Relaxed structures: CuMoO4

Biaxial strain was applied to CuMoO4 in the (001) plane. Positive strain is tensile. The atoms and the rest of the lattice relaxed, so that the only stress is the imposed one.

CuMoO4 (P-1), spin-polarized, relaxed in r2SCAN (VASP):
{"group": "P-1", "cell": {"a": 4.733, "b": 4.867, "c": 5.861, "alpha": 88.7, "beta": 81.24, "gamma": 87.31}, "sites": [["Cu", "2i", 0.0112, 0.2459, 0.3472], ["Mo", "2i", 0.4646, 0.2561, 0.8244], ["O", "2i", 0.2359, 0.903, 0.38], ["O", "2i", 0.2463, 0.4304, 0.6454], ["O", "2i", 0.2801, 0.9522, 0.907], ["O", "2i", 0.2872, 0.4262, 0.1215]]}

CuMoO4 (P-1), spin-polarized, relaxed in PBEsol (Quantum ESPRESSO) (doubtful):
{"group": "P-1", "cell": {"a": 4.66, "b": 4.849, "c": 5.858, "alpha": 87.81, "beta": 81.58, "gamma": 86.95}, "sites": [["Cu", "2i", 0.0068, 0.2511, 0.3427], ["Mo", "2i", 0.4715, 0.2538, 0.8268], ["O", "2i", 0.2282, 0.9048, 0.3794], ["O", "2i", 0.2493, 0.4305, 0.6433], ["O", "2i", 0.2778, 0.9495, 0.9104], ["O", "2i", 0.2863, 0.4265, 0.1208]]}

CuMoO4 (P-1), -2% biaxial strain in the (001) plane, spin-polarized, relaxed in r2SCAN (VASP):
{"group": "P-1", "cell": {"a": 4.638, "b": 4.769, "c": 5.968, "alpha": 88.74, "beta": 82.11, "gamma": 87.32}, "sites": [["Cu", "2i", 0.0069, 0.2442, 0.3435], ["Mo", "2i", 0.4691, 0.2561, 0.8245], ["O", "2i", 0.2352, 0.9043, 0.3786], ["O", "2i", 0.2476, 0.4298, 0.644], ["O", "2i", 0.2769, 0.948, 0.9078], ["O", "2i", 0.2815, 0.4277, 0.1171]]}

CuMoO4 (P-1), -2% biaxial strain in the (001) plane, spin-polarized, relaxed in PBEsol (Quantum ESPRESSO) (doubtful):
{"group": "P-1", "cell": {"a": 4.567, "b": 4.752, "c": 5.982, "alpha": 87.83, "beta": 82.05, "gamma": 86.97}, "sites": [["Cu", "2i", 0.0024, 0.2489, 0.3402], ["Mo", "2i", 0.4747, 0.2542, 0.8276], ["O", "2i", 0.227, 0.9046, 0.3781], ["O", "2i", 0.2519, 0.4301, 0.6425], ["O", "2i", 0.274, 0.9458, 0.9117], ["O", "2i", 0.2799, 0.4268, 0.1169]]}

CuMoO4 (P-1), -1% biaxial strain in the (001) plane, spin-polarized, relaxed in r2SCAN (VASP):
{"group": "P-1", "cell": {"a": 4.685, "b": 4.818, "c": 5.914, "alpha": 88.71, "beta": 81.68, "gamma": 87.32}, "sites": [["Cu", "2i", 0.0087, 0.2448, 0.3449], ["Mo", "2i", 0.4669, 0.2561, 0.8244], ["O", "2i", 0.2354, 0.9037, 0.3792], ["O", "2i", 0.2471, 0.4304, 0.6448], ["O", "2i", 0.2785, 0.9501, 0.9074], ["O", "2i", 0.2843, 0.427, 0.1192]]}

CuMoO4 (P-1), -1% biaxial strain in the (001) plane, spin-polarized, relaxed in PBEsol (Quantum ESPRESSO) (doubtful):
{"group": "P-1", "cell": {"a": 4.614, "b": 4.8, "c": 5.918, "alpha": 87.82, "beta": 81.85, "gamma": 86.97}, "sites": [["Cu", "2i", 0.0046, 0.2499, 0.3413], ["Mo", "2i", 0.4732, 0.254, 0.8272], ["O", "2i", 0.2276, 0.9049, 0.3787], ["O", "2i", 0.2504, 0.4304, 0.6429], ["O", "2i", 0.2759, 0.9476, 0.911], ["O", "2i", 0.2832, 0.4267, 0.1188]]}

CuMoO4 (P-1), +1% biaxial strain in the (001) plane, spin-polarized, relaxed in r2SCAN (VASP):
{"group": "P-1", "cell": {"a": 4.78, "b": 4.915, "c": 5.815, "alpha": 88.72, "beta": 80.76, "gamma": 87.33}, "sites": [["Cu", "2i", 0.0131, 0.2471, 0.349], ["Mo", "2i", 0.4625, 0.2561, 0.8243], ["O", "2i", 0.2359, 0.902, 0.3806], ["O", "2i", 0.2461, 0.4301, 0.6459], ["O", "2i", 0.2816, 0.9544, 0.9062], ["O", "2i", 0.2899, 0.4252, 0.1236]]}

CuMoO4 (P-1), +1% biaxial strain in the (001) plane, spin-polarized, relaxed in PBEsol (Quantum ESPRESSO) (doubtful):
{"group": "P-1", "cell": {"a": 4.707, "b": 4.897, "c": 5.805, "alpha": 87.8, "beta": 81.26, "gamma": 86.97}, "sites": [["Cu", "2i", 0.0091, 0.2524, 0.3444], ["Mo", "2i", 0.4698, 0.2538, 0.8264], ["O", "2i", 0.2289, 0.9044, 0.3801], ["O", "2i", 0.2482, 0.4305, 0.6439], ["O", "2i", 0.2797, 0.9514, 0.9099], ["O", "2i", 0.2894, 0.4262, 0.1229]]}

CuMoO4 (P-1), +2% biaxial strain in the (001) plane, spin-polarized, relaxed in r2SCAN (VASP):
{"group": "P-1", "cell": {"a": 4.827, "b": 4.964, "c": 5.772, "alpha": 88.74, "beta": 80.29, "gamma": 87.33}, "sites": [["Cu", "2i", 0.0144, 0.2481, 0.3508], ["Mo", "2i", 0.4605, 0.2562, 0.8242], ["O", "2i", 0.2361, 0.9008, 0.3812], ["O", "2i", 0.246, 0.4296, 0.6466], ["O", "2i", 0.2832, 0.9566, 0.9055], ["O", "2i", 0.2924, 0.4241, 0.1257]]}

CuMoO4 (P-1), +2% biaxial strain in the (001) plane, spin-polarized, relaxed in PBEsol (Quantum ESPRESSO) (doubtful):
{"group": "P-1", "cell": {"a": 4.753, "b": 4.946, "c": 5.757, "alpha": 87.78, "beta": 80.88, "gamma": 86.97}, "sites": [["Cu", "2i", 0.0115, 0.2537, 0.3464], ["Mo", "2i", 0.468, 0.2538, 0.8261], ["O", "2i", 0.2296, 0.9037, 0.381], ["O", "2i", 0.2473, 0.4302, 0.6445], ["O", "2i", 0.2816, 0.9536, 0.9095], ["O", "2i", 0.2924, 0.4256, 0.125]]}

CuMoO4 (P-1), +2% biaxial strain in the (001) plane, other dimensions held, spin-polarized, relaxed in r2SCAN (VASP):
{"group": "P-1", "cell": {"a": 4.828, "b": 4.964, "c": 5.864, "alpha": 88.67, "beta": 81.08, "gamma": 87.32}, "sites": [["Cu", "2i", 0.0151, 0.2469, 0.3494], ["Mo", "2i", 0.4641, 0.2576, 0.8242], ["O", "2i", 0.2346, 0.8985, 0.3787], ["O", "2i", 0.2472, 0.4319, 0.649], ["O", "2i", 0.2849, 0.9591, 0.9041], ["O", "2i", 0.2926, 0.4232, 0.1232]]}

CuMoO4 (P-1), +2% biaxial strain in the (001) plane, other dimensions held, spin-polarized, relaxed in PBEsol (Quantum ESPRESSO) (doubtful):
{"group": "P-1", "cell": {"a": 4.754, "b": 4.946, "c": 5.862, "alpha": 87.77, "beta": 81.42, "gamma": 86.96}, "sites": [["Cu", "2i", 0.0119, 0.253, 0.3452], ["Mo", "2i", 0.4713, 0.2549, 0.8265], ["O", "2i", 0.2281, 0.9019, 0.3784], ["O", "2i", 0.249, 0.4324, 0.6482], ["O", "2i", 0.2833, 0.956, 0.9091], ["O", "2i", 0.2925, 0.4248, 0.1228]]}
